Relaxed structures: CaZnSn

Films of CaZnSn with (001) faces were cut to different thicknesses. Each has the bulk's composition, and bare surfaces. Indices refer to the conventional cell of the ordered crystal (Pnma). The in-plane lattice was held at the bulk's, and all atoms relaxed.

CaZnSn (Pnma), relaxed in PBEsol:
{"group": "Pnma", "cell": {"a": 7.51, "b": 4.63, "c": 7.936}, "sites": [["Ca", "4c", 0.0023, 0.25, 0.7896], ["Sn", "4c", 0.2125, 0.25, 0.409], ["Zn", "4c", 0.1776, 0.75, 0.5832]]}

The (001) surface of CaZnSn (Pnma), 4.0 Å film, relaxed in r2SCAN:
6
Lattice="7.666 0 0 0 4.6474 0 0 0 16.3471" pbc="T T F"
Ca 3.708 3.486 6.714
Sn 1.808 1.162 7.243
Zn 0.71 3.486 7.98
Zn 6.956 1.162 8.367
Sn 5.858 3.486 9.104
Ca 3.958 1.162 9.633

The (001) surface of CaZnSn (Pnma), 4.0 Å film, relaxed in PBEsol:
6
Lattice="7.5071 0 0 0 4.6303 0 0 0 16.3471" pbc="T T F"
Ca 3.701 3.473 6.754
Sn 1.754 1.158 7.151
Zn 0.737 3.473 8.023
Zn 6.77 1.158 8.325
Sn 5.753 3.473 9.196
Ca 3.806 1.158 9.593

The (001) surface of CaZnSn (Pnma), 7.9 Å film, relaxed in r2SCAN:
12
Lattice="7.666 0 0 0 4.6474 0 0 0 20.317" pbc="T T F"
Ca 3.638 3.486 6.667
Sn 1.625 1.162 7.273
Zn 6.686 1.162 7.702
Zn 1.24 3.486 8.757
Sn 5.957 3.486 8.87
Ca 3.851 1.162 9.675
Ca 0.018 1.162 10.642
Sn 2.124 3.486 11.447
Zn 5.073 3.486 11.56
Zn 2.853 1.162 12.615
Sn 5.458 1.162 13.044
Ca 7.471 3.486 13.65

The (001) surface of CaZnSn (Pnma), 7.9 Å film, relaxed in PBEsol:
12
Lattice="7.5071 0 0 0 4.6303 0 0 0 20.317" pbc="T T F"
Ca 3.625 3.473 6.705
Sn 1.565 1.158 7.277
Zn 6.45 1.158 7.671
Zn 1.226 3.473 8.76
Sn 5.88 3.473 8.933
Ca 3.776 1.158 9.681
Ca 0.023 1.158 10.636
Sn 2.127 3.473 11.384
Zn 4.979 3.473 11.557
Zn 2.696 1.158 12.646
Sn 5.318 1.158 13.04
Ca 7.379 3.473 13.612

The (001) surface of CaZnSn (Pnma), 11.9 Å film, relaxed in r2SCAN:
18
Lattice="7.666 0 0 0 4.6474 0 0 0 24.287" pbc="T T F"
Ca 3.719 3.486 6.649
Sn 1.702 1.162 7.263
Zn 6.747 1.162 7.656
Zn 1.328 3.486 8.734
Sn 6.036 3.486 8.841
Ca 3.865 1.162 9.742
Ca 0.077 1.162 10.555
Sn 2.194 3.486 11.414
Zn 5.109 3.486 11.467
Zn 2.557 1.162 12.82
Sn 5.472 1.162 12.873
Ca 7.589 3.486 13.732
Ca 3.801 3.486 14.545
Sn 1.63 1.162 15.446
Zn 6.338 1.162 15.553
Zn 0.919 3.486 16.631
Sn 5.964 3.486 17.024
Ca 3.947 1.162 17.638

The (001) surface of CaZnSn (Pnma), 11.9 Å film, relaxed in PBEsol:
18
Lattice="7.5071 0 0 0 4.6303 0 0 0 24.287" pbc="T T F"
Ca 3.683 3.473 6.695
Sn 1.629 1.158 7.293
Zn 6.495 1.158 7.637
Zn 1.317 3.473 8.766
Sn 5.945 3.473 8.904
Ca 3.787 1.158 9.746
Ca 0.077 1.158 10.553
Sn 2.159 3.473 11.412
Zn 5.018 3.473 11.481
Zn 2.489 1.158 12.806
Sn 5.348 1.158 12.875
Ca 7.43 3.473 13.734
Ca 3.72 3.473 14.541
Sn 1.563 1.158 15.383
Zn 6.19 1.158 15.521
Zn 1.012 3.473 16.65
Sn 5.879 3.473 16.994
Ca 3.824 1.158 17.592

The (001) surface of CaZnSn (Pnma), 15.9 Å film, relaxed in r2SCAN:
24
Lattice="7.666 0 0 0 4.6474 0 0 0 28.257" pbc="T T F"
Ca 3.678 3.486 6.634
Sn 1.667 1.162 7.246
Zn 6.719 1.162 7.649
Zn 1.292 3.486 8.716
Sn 5.992 3.486 8.825
Ca 3.824 1.162 9.735
Ca 0.037 1.162 10.541
Sn 2.153 3.486 11.396
Zn 5.085 3.486 11.452
Zn 2.501 1.162 12.794
Sn 5.44 1.162 12.854
Ca 7.609 3.486 13.791
Ca 3.776 3.486 14.466
Sn 1.607 1.162 15.403
Zn 6.334 1.162 15.463
Zn 1.252 3.486 16.805
Sn 5.986 3.486 16.861
Ca 3.87 1.162 17.716
Ca 7.657 1.162 18.522
Sn 2.159 3.486 19.432
Zn 5.125 3.486 19.541
Zn 2.886 1.162 20.608
Sn 5.5 1.162 21.011
Ca 7.511 3.486 21.623

The (001) surface of CaZnSn (Pnma), 15.9 Å film, relaxed in PBEsol:
24
Lattice="7.5071 0 0 0 4.6303 0 0 0 28.257" pbc="T T F"
Ca 3.647 3.473 6.694
Sn 1.593 1.158 7.293
Zn 6.451 1.158 7.642
Zn 1.29 3.473 8.759
Sn 5.91 3.473 8.908
Ca 3.755 1.158 9.749
Ca 0.048 1.158 10.543
Sn 2.134 3.473 11.41
Zn 5.002 3.473 11.485
Zn 2.435 1.158 12.797
Sn 5.325 1.158 12.872
Ca 7.453 3.473 13.788
Ca 3.699 3.473 14.469
Sn 1.571 1.158 15.385
Zn 6.189 1.158 15.46
Zn 1.248 3.473 16.772
Sn 5.887 3.473 16.847
Ca 3.802 1.158 17.713
Ca 0.001 1.158 18.508
Sn 2.157 3.473 19.349
Zn 5.044 3.473 19.498
Zn 2.698 1.158 20.615
Sn 5.346 1.158 20.964
Ca 7.4 3.473 21.563
